Crystal record: ZrPt2 (Immm)

ZrPt2 was modelled from NbPt2 (Immm) by replacing Nb by Zr.

We optimised the atoms and lattice with plane-wave r2SCAN in our DFT code, keeping the symmetry. For comparison we relaxed it with the hybrid HSE06 (our DFT code) and PBEsol (our DFT code).

Computing times, on virtual CPUs of a shared AMD EPYC server
Method | k-points | One run
r2SCAN (our DFT code) | 13×13×13 | 53 s on 1 CPU
r2SCAN (VASP) | 13×13×13 | not given
PBEsol (our DFT code) | 13×13×13 | 23 s on 1 CPU
TM (VASP) | 13×13×13 | not given
r2SCAN+SOC (our DFT code) | 13×13×13 | 55 s on 2 CPUs
HSE06 (our DFT code) | 11×11×11 | 38 s on 6 CPUs
HSEsol (our DFT code) | 11×11×11 | 37 s on 6 CPUs
One run is the wall time to compute the 3-atom cell from scratch, at fixed geometry with those k-points, plus any analysis of its bands, orbitals and charges, which differs between methods.

The cell's proportions changed by 42% as it relaxed. To within 0.02 Å, the relaxed crystal has the higher symmetry I4/mmm. In a test of crystals so near a higher symmetry, about one in twenty had stopped over 1 meV per atom short of its minimum. HSE06 tends to make a metal's bands too wide and its moments too large, so a GGA is often nearer to measurement. The density of states is a broadened average over interpolated bands, and can be 20% or more from the value at the Fermi level itself.

data_ZrPt2
_symmetry_space_group_name_H-M 'Immm'
_symmetry_Int_Tables_number 71
_cell_length_a 3.475
_cell_length_b 3.477
_cell_length_c 8.678
_cell_angle_alpha 90
_cell_angle_beta 90
_cell_angle_gamma 90
loop_
_atom_site_label
_atom_site_fract_x
_atom_site_fract_y
_atom_site_fract_z
Zr1 0 0 0
Pt1 0 0 0.3393

Property | Method and value
Formation energy (eV/atom) | r2SCAN gives −1.086, HSE06 gives −1.182, PBEsol gives −0.987
Volume per atom (Å³) | r2SCAN gives 17.48, HSE06 gives 17.34, PBEsol gives 17.08
Bulk modulus (GPa) | HSE06 gives 198, PBEsol gives 206
Density of states at E_F (states/eV per atom) | r2SCAN gives 0.50, HSE06 gives 0.41, PBEsol gives 0.60
Shear modulus (GPa) | HSE06 gives 58, PBEsol gives 47
Highest phonon at Γ (cm⁻¹) | r2SCAN gives 163, HSE06 gives 165, PBEsol gives 168

It has no band gap in r2SCAN, and the states at the Fermi level are mainly Zr d and Pt d. It has none in HSE06 or HSEsol either.

At 0 K, r2SCAN finds no imaginary vibration at the zone centre, though the machine-learned potential PET-MAD-S 1.6 finds it unstable, with imaginary vibration in a supercell of 24 atoms (down to 29i cm⁻¹).